Trigonal MnZnPBr from first principles

The starting structure is that of MnSe (Fm-3m), with half of the Mn replaced by Zn and Se replaced by equal parts of P and Br in one ordered arrangement.

How was it computed?
We optimised the atoms and lattice with plane-wave rev-vdW-DF2 in VASP, keeping the symmetry. We then ran r2SCAN+rVV10 (VASP) on the result.

Computing times, on virtual CPUs of a shared server
Method | k-points | One run
rev-vdW-DF2 (VASP) | 12×12×12 | 2.8 min on 4 CPUs
r2SCAN+rVV10 (VASP) | 12×12×12 | 10 min on 6 CPUs
One run is the wall time to compute the 4-atom cell from scratch, at fixed geometry with those k-points, plus any analysis of its bands, orbitals and charges, which differs between methods.

A machine-learned potential finds that this structure, once disturbed, distorts and gains at least 41 meV per atom. The density of states is a broadened average over interpolated bands, and can be 20% or more from the value at the Fermi level itself. The orbitals' densities at the program's own Fermi level add up to more than the rev-vdW-DF2 density of states. Two such values in three are over 10% too low, and some by half. The formation energy's elemental references include the Br2 molecule, antiferromagnetic fcc Mn and orthorhombic P. The Fermi velocity is from interpolated bands, which at times puts it 10 to 20% too low. The spins were started parallel, and another order may lie lower.

Where are the atoms?
data_MnZnPBr
_symmetry_space_group_name_H-M 'R3m'
_symmetry_Int_Tables_number 160
_cell_length_a 3.828
_cell_length_b 3.828
_cell_length_c 19.349
_cell_angle_alpha 90
_cell_angle_beta 90
_cell_angle_gamma 120
loop_
_atom_site_label
_atom_site_fract_x
_atom_site_fract_y
_atom_site_fract_z
P1 0 0 0.7564
Mn1 0 0 0.016
Zn1 0 0 0.4635
Br1 0 0 0.2641

What does the calculation predict?
Property | rev-vdW-DF2 | r2SCAN+rVV10
Formation energy (eV/atom) | −0.282 | n/a
Spin moment per atom (μB) | 1.23 | 1.25
Volume per atom (Å³) | 20.47 | n/a
Density of states at E_F (states/eV per atom) | 0.19 | 0.03
Mean Fermi velocity (10⁵ m/s) | 2.7 | n/a

It has no band gap in rev-vdW-DF2, and the states at the Fermi level are mainly Mn d. Local-orbital LDA in the program SIESTA disagrees on the density of states at E_F, giving 0.56 states/eV per atom.